Relaxed structures: UIr2Si2

In UIr2Si2, one U atom in 6 was replaced by Sr or Hf. All runs used one cell of 30 atoms, in which the atoms and the lattice relaxed.

UIr2Si2 (I4/mmm), spin-polarized, relaxed in HSE06:
{"group": "I4/mmm", "cell": {"a": 4.047, "c": 9.986}, "sites": [["Ir", "4d", 0, 0.5, 0.25], ["Si", "4e", 0, 0, 0.3796], ["U", "2a", 0, 0, 0]]}

Sr substituting for U in UIr2Si2 (I4/mmm), 1 in 6, spin-polarized, relaxed in PBEsol:
{"group": "Cmmm", "cell": {"a": 5.682, "b": 17.056, "c": 9.985}, "sites": [["Ir", "8m", 0.25, 0.25, 0.2494], ["Ir", "16r", 0.248, 0.4155, 0.2531], ["Si", "4k", 0, 0, 0.3823], ["Si", "4l", 0, 0.5, 0.121], ["Si", "8n", 0, 0.1667, 0.1186], ["Si", "8n", 0, 0.3326, 0.3833], ["Sr", "2a", 0, 0, 0], ["U", "2c", 0, 0.5, 0.5], ["U", "4i", 0, 0.3338, 0], ["U", "4j", 0, 0.1671, 0.5]]}

Sr substituting for U in UIr2Si2 (I4/mmm), 1 in 6, spin-polarized, relaxed in HSE06:
{"group": "Cmmm", "cell": {"a": 5.746, "b": 17.249, "c": 10.016}, "sites": [["Ir", "8m", 0.25, 0.25, 0.2512], ["Ir", "16r", 0.2487, 0.4158, 0.2535], ["Si", "4k", 0, 0, 0.3783], ["Si", "4l", 0, 0.5, 0.1254], ["Si", "8n", 0, 0.1669, 0.1225], ["Si", "8n", 0, 0.333, 0.3794], ["Sr", "2a", 0, 0, 0], ["U", "2c", 0, 0.5, 0.5], ["U", "4i", 0, 0.3347, 0], ["U", "4j", 0, 0.1668, 0.5]]}

Hf substituting for U in UIr2Si2 (I4/mmm), 1 in 6, spin-polarized, relaxed in PBEsol:
{"group": "Cmmm", "cell": {"a": 5.634, "b": 16.894, "c": 9.958}, "sites": [["Hf", "2a", 0, 0, 0], ["Ir", "8m", 0.25, 0.25, 0.2494], ["Ir", "16r", 0.2491, 0.0829, 0.2476], ["Si", "4k", 0, 0, 0.3839], ["Si", "4l", 0, 0.5, 0.1151], ["Si", "8n", 0, 0.1661, 0.1157], ["Si", "8n", 0, 0.334, 0.3828], ["U", "2c", 0, 0.5, 0.5], ["U", "4i", 0, 0.3334, 0], ["U", "4j", 0, 0.1668, 0.5]]}

Hf substituting for U in UIr2Si2 (I4/mmm), 1 in 6, spin-polarized, relaxed in HSE06:
{"group": "Cmmm", "cell": {"a": 5.705, "b": 17.105, "c": 9.943}, "sites": [["Hf", "2a", 0, 0, 0], ["Ir", "8m", 0.25, 0.25, 0.2499], ["Ir", "16r", 0.2488, 0.0826, 0.248], ["Si", "4k", 0, 0, 0.3799], ["Si", "4l", 0, 0.5, 0.1178], ["Si", "8n", 0, 0.1657, 0.1188], ["Si", "8n", 0, 0.334, 0.3789], ["U", "2c", 0, 0.5, 0.5], ["U", "4i", 0, 0.3336, 0], ["U", "4j", 0, 0.1668, 0.5]]}
